Relaxed structures: HfSnO4

In HfSnO4, one Hf atom in 5 was replaced by Sc, Nb or In. All runs used one cell of 30 atoms, in which the atoms and the lattice relaxed.

HfSnO4 (I-4m2), relaxed in GAM (VASP):
{"group": "I-4m2", "cell": {"a": 3.984, "c": 10.795}, "sites": [["Hf", "2a", 0, 0, 0], ["O", "4e", 0, 0, 0.1989], ["O", "4f", 0, 0.5, 0.5514], ["Sn", "2d", 0, 0.5, 0.75]]}

Sc substituting for Hf in HfSnO4 (I-4m2), 1 in 5, spin-polarized, relaxed in r2SCAN (VASP):
{"group": "I-4", "cell": {"a": 8.885, "c": 10.538}, "sites": [["Hf", "8g", 0.0998, 0.2993, 0.4999], ["O", "4e", 0, 0, 0.2065], ["O", "4f", 0, 0.5, 0.0501], ["O", "8g", 0.0991, 0.3003, 0.2974], ["O", "8g", 0.0991, 0.2992, 0.7037], ["O", "8g", 0.1003, 0.8001, 0.5513], ["O", "8g", 0.1023, 0.797, 0.9492], ["Sc", "2a", 0, 0, 0], ["Sn", "2c", 0, 0.5, 0.25], ["Sn", "8g", 0.1008, 0.8007, 0.7516]]}

Sc substituting for Hf in HfSnO4 (I-4m2), 1 in 5, spin-polarized, relaxed in PBEsol (VASP):
{"group": "I-4", "cell": {"a": 8.866, "c": 10.605}, "sites": [["Hf", "8g", 0.1001, 0.2993, 0.4999], ["O", "4e", 0, 0, 0.2035], ["O", "4f", 0, 0.5, 0.0504], ["O", "8g", 0.0992, 0.3003, 0.2992], ["O", "8g", 0.0993, 0.2994, 0.7017], ["O", "8g", 0.1001, 0.8003, 0.5518], ["O", "8g", 0.1022, 0.7974, 0.949], ["Sc", "2a", 0, 0, 0], ["Sn", "2c", 0, 0.5, 0.25], ["Sn", "8g", 0.1004, 0.801, 0.7518]]}

Sc substituting for Hf in HfSnO4 (I-4m2), 1 in 5, spin-polarized, relaxed in GAM (VASP):
{"group": "I-4", "cell": {"a": 8.941, "c": 10.752}, "sites": [["Hf", "8g", 0.0999, 0.2992, 0.4999], ["O", "4e", 0, 0, 0.2027], ["O", "4f", 0, 0.5, 0.0505], ["O", "8g", 0.0991, 0.2992, 0.701], ["O", "8g", 0.0994, 0.3004, 0.3002], ["O", "8g", 0.1002, 0.8004, 0.5518], ["O", "8g", 0.1026, 0.7967, 0.9487], ["Sc", "2a", 0, 0, 0], ["Sn", "2c", 0, 0.5, 0.25], ["Sn", "8g", 0.1006, 0.801, 0.7517]]}

Nb substituting for Hf in HfSnO4 (I-4m2), 1 in 5, relaxed in r2SCAN (VASP):
{"group": "I-4", "cell": {"a": 8.855, "c": 10.631}, "sites": [["Hf", "8g", 0.1001, 0.3, 0.499], ["Nb", "2a", 0, 0, 0], ["O", "4e", 0, 0, 0.195], ["O", "4f", 0, 0.5, 0.0501], ["O", "8g", 0.0964, 0.8044, 0.9558], ["O", "8g", 0.0967, 0.2981, 0.2992], ["O", "8g", 0.1, 0.7994, 0.5488], ["O", "8g", 0.1023, 0.3, 0.6989], ["Sn", "2c", 0, 0.5, 0.25], ["Sn", "8g", 0.0992, 0.7999, 0.7494]]}

Nb substituting for Hf in HfSnO4 (I-4m2), 1 in 5, relaxed in PBEsol (VASP):
{"group": "I-4", "cell": {"a": 8.828, "c": 10.75}, "sites": [["Hf", "8g", 0.1006, 0.3004, 0.4992], ["Nb", "2a", 0, 0, 0], ["O", "4e", 0, 0, 0.1925], ["O", "4f", 0, 0.5, 0.05], ["O", "8g", 0.0952, 0.8062, 0.9554], ["O", "8g", 0.0967, 0.2979, 0.3018], ["O", "8g", 0.0999, 0.7986, 0.5485], ["O", "8g", 0.103, 0.3003, 0.6964], ["Sn", "2c", 0, 0.5, 0.25], ["Sn", "8g", 0.099, 0.7999, 0.7483]]}

Nb substituting for Hf in HfSnO4 (I-4m2), 1 in 5, relaxed in GAM (VASP):
{"group": "I-4", "cell": {"a": 8.891, "c": 10.937}, "sites": [["Hf", "8g", 0.1001, 0.3005, 0.4994], ["Nb", "2a", 0, 0, 0], ["O", "4e", 0, 0, 0.1927], ["O", "4f", 0, 0.5, 0.0494], ["O", "8g", 0.0948, 0.8074, 0.9548], ["O", "8g", 0.0978, 0.2986, 0.3034], ["O", "8g", 0.0998, 0.7986, 0.5482], ["O", "8g", 0.1031, 0.3011, 0.6949], ["Sn", "2c", 0, 0.5, 0.25], ["Sn", "8g", 0.099, 0.8, 0.7478]]}

In substituting for Hf in HfSnO4 (I-4m2), 1 in 5, spin-polarized, relaxed in r2SCAN (VASP):
{"group": "I-4", "cell": {"a": 8.916, "c": 10.535}, "sites": [["Hf", "8g", 0.0983, 0.2991, 0.4999], ["In", "2a", 0, 0, 0], ["O", "4e", 0, 0, 0.2119], ["O", "4f", 0, 0.5, 0.0506], ["O", "8g", 0.0976, 0.2981, 0.7047], ["O", "8g", 0.0987, 0.3004, 0.2972], ["O", "8g", 0.1009, 0.8005, 0.5515], ["O", "8g", 0.1046, 0.7938, 0.9471], ["Sn", "2c", 0, 0.5, 0.25], ["Sn", "8g", 0.1027, 0.7994, 0.7513]]}

In substituting for Hf in HfSnO4 (I-4m2), 1 in 5, spin-polarized, relaxed in PBEsol (VASP):
{"group": "I-4", "cell": {"a": 8.906, "c": 10.593}, "sites": [["Hf", "8g", 0.0976, 0.2987, 0.4997], ["In", "2a", 0, 0, 0], ["O", "4e", 0, 0, 0.2084], ["O", "4f", 0, 0.5, 0.0508], ["O", "8g", 0.0976, 0.2987, 0.7026], ["O", "8g", 0.0989, 0.3005, 0.2987], ["O", "8g", 0.1009, 0.8012, 0.552], ["O", "8g", 0.105, 0.7931, 0.9474], ["Sn", "2c", 0, 0.5, 0.25], ["Sn", "8g", 0.1021, 0.7999, 0.7518]]}

In substituting for Hf in HfSnO4 (I-4m2), 1 in 5, spin-polarized, relaxed in GAM (VASP):
{"group": "I-4", "cell": {"a": 8.98, "c": 10.751}, "sites": [["Hf", "8g", 0.0978, 0.2988, 0.5], ["In", "2a", 0, 0, 0], ["O", "4e", 0, 0, 0.2081], ["O", "4f", 0, 0.5, 0.0509], ["O", "8g", 0.097, 0.2983, 0.7023], ["O", "8g", 0.0993, 0.3009, 0.3001], ["O", "8g", 0.1009, 0.8011, 0.552], ["O", "8g", 0.1059, 0.7927, 0.9462], ["Sn", "2c", 0, 0.5, 0.25], ["Sn", "8g", 0.1028, 0.7997, 0.7513]]}
